Relaxed structures: Cu3CdAl8

In Cu3CdAl8, one Cu atom in 6 (site 2 of 2) was replaced by Ag or Au. All runs used one cell of 24 atoms, in which the atoms and the lattice relaxed.

Ag substituting for Cu (site 2 of 2) in Cu3CdAl8 (Cmmm), 1 in 6, relaxed in PBEsol (Quantum ESPRESSO):
{"group": "Immm", "cell": {"a": 8.204, "b": 8.219, "c": 12.11}, "sites": [["Ag", "2d", 0, 0.5, 0], ["Al", "8l", 0, 0.2366, 0.3689], ["Al", "8l", 0, 0.2586, 0.1383], ["Al", "8m", 0.2437, 0, 0.374], ["Al", "8m", 0.2491, 0.5, 0.3564], ["Cd", "2a", 0, 0, 0], ["Cd", "2b", 0, 0.5, 0.5], ["Cu", "2c", 0, 0, 0.5], ["Cu", "8k", 0.25, 0.25, 0.25]]}

Au substituting for Cu (site 2 of 2) in Cu3CdAl8 (Cmmm), 1 in 6, relaxed in PBEsol (Quantum ESPRESSO):
{"group": "Immm", "cell": {"a": 8.213, "b": 8.229, "c": 12.069}, "sites": [["Al", "8l", 0, 0.2362, 0.3688], ["Al", "8l", 0, 0.2591, 0.1375], ["Al", "8m", 0.2441, 0, 0.3747], ["Al", "8m", 0.2492, 0.5, 0.3563], ["Au", "2d", 0, 0.5, 0], ["Cd", "2a", 0, 0, 0], ["Cd", "2b", 0, 0.5, 0.5], ["Cu", "2c", 0, 0, 0.5], ["Cu", "8k", 0.25, 0.25, 0.25]]}
